Relaxed structures: CdSiP2

In CdSiP2, one Cd atom in 10 was replaced by Au or Bi. All runs used one cell of 40 atoms, in which the atoms and the lattice relaxed.

CdSiP2 (I-42d), relaxed in r2SCAN+rVV10:
{"group": "I-42d", "cell": {"a": 5.679, "c": 10.445}, "sites": [["Cd", "4a", 0, 0, 0], ["P", "8d", 0.2043, 0.75, 0.625], ["Si", "4b", 0, 0, 0.5]]}

CdSiP2 (I-42d), relaxed in HSEsol:
{"group": "I-42d", "cell": {"a": 5.639, "c": 10.442}, "sites": [["Cd", "4a", 0, 0, 0], ["P", "8d", 0.2055, 0.75, 0.625], ["Si", "4b", 0, 0, 0.5]]}

Au substituting for Cd in CdSiP2 (I-42d), 1 in 10, relaxed in r2SCAN:
{"group": "I-4", "cell": {"a": 12.72, "c": 10.414}, "sites": [["Au", "2b", 0, 0, 0.5], ["Cd", "2d", 0, 0.5, 0.75], ["Cd", "8g", 0.0975, 0.1978, 0.2546], ["Cd", "8g", 0.0993, 0.7006, 0.0001], ["P", "8g", 0.0318, 0.8596, 0.8737], ["P", "8g", 0.0401, 0.3325, 0.6237], ["P", "8g", 0.0598, 0.367, 0.1271], ["P", "8g", 0.0678, 0.8451, 0.3862], ["P", "8g", 0.2307, 0.2572, 0.8719], ["Si", "2a", 0, 0, 0], ["Si", "2c", 0, 0.5, 0.25], ["Si", "8g", 0.0986, 0.1985, 0.7453], ["Si", "8g", 0.1021, 0.6993, 0.5015]]}

Au substituting for Cd in CdSiP2 (I-42d), 1 in 10, relaxed in PBEsol:
{"group": "I-4", "cell": {"a": 12.611, "c": 10.429}, "sites": [["Au", "2b", 0, 0, 0.5], ["Cd", "2d", 0, 0.5, 0.75], ["Cd", "8g", 0.0975, 0.1979, 0.2545], ["Cd", "8g", 0.0995, 0.7007, 0.0001], ["P", "8g", 0.0331, 0.8589, 0.8737], ["P", "8g", 0.0409, 0.3338, 0.6236], ["P", "8g", 0.0588, 0.3655, 0.1271], ["P", "8g", 0.0663, 0.8458, 0.386], ["P", "8g", 0.2321, 0.2567, 0.872], ["Si", "2a", 0, 0, 0], ["Si", "2c", 0, 0.5, 0.25], ["Si", "8g", 0.0987, 0.1983, 0.7453], ["Si", "8g", 0.1021, 0.6992, 0.5011]]}

Au substituting for Cd in CdSiP2 (I-42d), 1 in 10, relaxed in r2SCAN+rVV10:
{"group": "I-4", "cell": {"a": 12.685, "c": 10.374}, "sites": [["Au", "2b", 0, 0, 0.5], ["Cd", "2d", 0, 0.5, 0.75], ["Cd", "8g", 0.0973, 0.1978, 0.2548], ["Cd", "8g", 0.0994, 0.7007, 0.0001], ["P", "8g", 0.032, 0.8596, 0.8736], ["P", "8g", 0.0402, 0.3327, 0.6236], ["P", "8g", 0.0596, 0.3667, 0.1272], ["P", "8g", 0.0677, 0.8452, 0.3864], ["P", "8g", 0.2309, 0.2571, 0.8717], ["Si", "2a", 0, 0, 0], ["Si", "2c", 0, 0.5, 0.25], ["Si", "8g", 0.0986, 0.1985, 0.7452], ["Si", "8g", 0.1023, 0.6992, 0.5015]]}

Au substituting for Cd in CdSiP2 (I-42d), 1 in 10, relaxed in HSE06:
{"group": "I-4", "cell": {"a": 12.719, "c": 10.415}, "sites": [["Au", "2b", 0, 0, 0.5], ["Cd", "2d", 0, 0.5, 0.75], ["Cd", "8g", 0.0974, 0.1977, 0.2548], ["Cd", "8g", 0.0994, 0.7007, 0.0002], ["P", "8g", 0.0316, 0.8597, 0.8737], ["P", "8g", 0.0401, 0.3324, 0.6237], ["P", "8g", 0.0598, 0.3672, 0.1271], ["P", "8g", 0.0681, 0.8448, 0.3865], ["P", "8g", 0.2306, 0.2573, 0.8717], ["Si", "2a", 0, 0, 0], ["Si", "2c", 0, 0.5, 0.25], ["Si", "8g", 0.0986, 0.1985, 0.7451], ["Si", "8g", 0.1022, 0.6991, 0.5017]]}

Bi substituting for Cd in CdSiP2 (I-42d), 1 in 10, spin-polarized, relaxed in r2SCAN:
{"group": "I-4", "cell": {"a": 12.934, "c": 10.292}, "sites": [["Bi", "2a", 0, 0, 0], ["Cd", "2d", 0, 0.5, 0.75], ["Cd", "8g", 0.1009, 0.7995, 0.2486], ["Cd", "8g", 0.1042, 0.2965, 0.5015], ["P", "8g", 0.0312, 0.1392, 0.6275], ["P", "8g", 0.0411, 0.6676, 0.8766], ["P", "8g", 0.0518, 0.6338, 0.3753], ["P", "8g", 0.0736, 0.173, 0.1284], ["P", "8g", 0.2284, 0.7389, 0.6262], ["Si", "2b", 0, 0, 0.5], ["Si", "2c", 0, 0.5, 0.25], ["Si", "8g", 0.0996, 0.7991, 0.7519], ["Si", "8g", 0.1019, 0.3089, 0]]}

Bi substituting for Cd in CdSiP2 (I-42d), 1 in 10, spin-polarized, relaxed in PBEsol (doubtful):
{"group": "I-4", "cell": {"a": 12.814, "c": 10.306}, "sites": [["Bi", "2a", 0, 0, 0], ["Cd", "2d", 0, 0.5, 0.75], ["Cd", "8g", 0.1015, 0.7997, 0.2492], ["Cd", "8g", 0.1043, 0.2963, 0.5012], ["P", "8g", 0.0325, 0.14, 0.6272], ["P", "8g", 0.0421, 0.666, 0.8767], ["P", "8g", 0.0513, 0.6353, 0.3751], ["P", "8g", 0.0722, 0.1727, 0.13], ["P", "8g", 0.2301, 0.7393, 0.6261], ["Si", "2b", 0, 0, 0.5], ["Si", "2c", 0, 0.5, 0.25], ["Si", "8g", 0.0994, 0.7986, 0.7515], ["Si", "8g", 0.1016, 0.3089, 0.9999]]}

Bi substituting for Cd in CdSiP2 (I-42d), 1 in 10, spin-polarized, relaxed in r2SCAN+rVV10:
{"group": "I-4", "cell": {"a": 12.904, "c": 10.239}, "sites": [["Bi", "2a", 0, 0, 0], ["Cd", "2d", 0, 0.5, 0.75], ["Cd", "8g", 0.1009, 0.7995, 0.2483], ["Cd", "8g", 0.1044, 0.2962, 0.5018], ["P", "8g", 0.0314, 0.1392, 0.6277], ["P", "8g", 0.0412, 0.6673, 0.8767], ["P", "8g", 0.0514, 0.6342, 0.3753], ["P", "8g", 0.0735, 0.1731, 0.1283], ["P", "8g", 0.2285, 0.7389, 0.6263], ["Si", "2b", 0, 0, 0.5], ["Si", "2c", 0, 0.5, 0.25], ["Si", "8g", 0.0995, 0.7991, 0.7521], ["Si", "8g", 0.1019, 0.3093, 0]]}

Bi substituting for Cd in CdSiP2 (I-42d), 1 in 10, spin-polarized, relaxed in HSE06:
{"group": "I-4", "cell": {"a": 12.93, "c": 10.297}, "sites": [["Bi", "2a", 0, 0, 0], ["Cd", "2d", 0, 0.5, 0.75], ["Cd", "8g", 0.1003, 0.7998, 0.2473], ["Cd", "8g", 0.1044, 0.2963, 0.5016], ["P", "8g", 0.0312, 0.1389, 0.6279], ["P", "8g", 0.0409, 0.6677, 0.8768], ["P", "8g", 0.0514, 0.6341, 0.3749], ["P", "8g", 0.074, 0.1731, 0.1265], ["P", "8g", 0.2279, 0.739, 0.6267], ["Si", "2b", 0, 0, 0.5], ["Si", "2c", 0, 0.5, 0.25], ["Si", "8g", 0.0993, 0.7995, 0.7528], ["Si", "8g", 0.1024, 0.3096, 0.9999]]}

Bi substituting for Cd in CdSiP2 (I-42d), 1 in 10, spin-polarized, relaxed in HSEsol:
{"group": "I-4", "cell": {"a": 12.808, "c": 10.245}, "sites": [["Bi", "2a", 0, 0, 0], ["Cd", "2d", 0, 0.5, 0.75], ["Cd", "8g", 0.1008, 0.7997, 0.2479], ["Cd", "8g", 0.1046, 0.2961, 0.5017], ["P", "8g", 0.0319, 0.1394, 0.6278], ["P", "8g", 0.0415, 0.6667, 0.8767], ["P", "8g", 0.0509, 0.6349, 0.375], ["P", "8g", 0.0732, 0.1731, 0.1277], ["P", "8g", 0.2289, 0.7392, 0.6265], ["Si", "2b", 0, 0, 0.5], ["Si", "2c", 0, 0.5, 0.25], ["Si", "8g", 0.0994, 0.7993, 0.7524], ["Si", "8g", 0.1021, 0.3097, 0.9998]]}
